Relaxed structures: InAlGa2O6

In InAlGa2O6, every In atom was replaced by Sc or Lu. Each began in the structure of InAlGa2O6, and the atoms and the lattice relaxed within its symmetry.

InAlGa2O6 (Cm), relaxed in r2SCAN:
{"group": "Cm", "cell": {"a": 11.383, "b": 3.113, "c": 6.632, "beta": 108.18}, "sites": [["Al", "2a", 0.1526, 0.5, 0.3173], ["Ga", "2a", 0.3533, 0, 0.6016], ["Ga", "2a", 0.397, 0.5, 0.1809], ["In", "2a", 0.1434, 0, 0.839], ["O", "2a", 0.009, 0.5, 0.7688], ["O", "2a", 0.156, 0, 0.1605], ["O", "2a", 0.1808, 0, 0.5395], ["O", "2a", 0.2904, 0.5, 0.9126], ["O", "2a", 0.3327, 0.5, 0.422], ["O", "2a", 0.4848, 0, 0.2577]]}

ScAlGa2O6 (Cm), relaxed in r2SCAN:
{"group": "Cm", "cell": {"a": 11.188, "b": 3.017, "c": 6.377, "beta": 106.14}, "sites": [["Al", "2a", 0.3437, 0, 0.675], ["Ga", "2a", 0.1139, 0, 0.8201], ["Ga", "2a", 0.1547, 0.5, 0.3489], ["O", "2a", 0.0153, 0.5, 0.7733], ["O", "2a", 0.163, 0, 0.5511], ["O", "2a", 0.2025, 0, 0.124], ["O", "2a", 0.3159, 0.5, 0.8453], ["O", "2a", 0.3349, 0.5, 0.4729], ["O", "2a", 0.4877, 0, 0.2185], ["Sc", "2a", 0.3684, 0.5, 0.1709]]}

LuAlGa2O6 (Cm), relaxed in r2SCAN:
{"group": "Cm", "cell": {"a": 11.498, "b": 3.168, "c": 6.857, "beta": 109.46}, "sites": [["Al", "2a", 0.1518, 0.5, 0.3144], ["Ga", "2a", 0.3554, 0, 0.5764], ["Ga", "2a", 0.4054, 0.5, 0.1878], ["Lu", "2a", 0.1456, 0, 0.8434], ["O", "2a", 0.0077, 0.5, 0.7526], ["O", "2a", 0.1407, 0, 0.1588], ["O", "2a", 0.1897, 0, 0.5438], ["O", "2a", 0.2867, 0.5, 0.9404], ["O", "2a", 0.33, 0.5, 0.4065], ["O", "2a", 0.487, 0, 0.276]]}
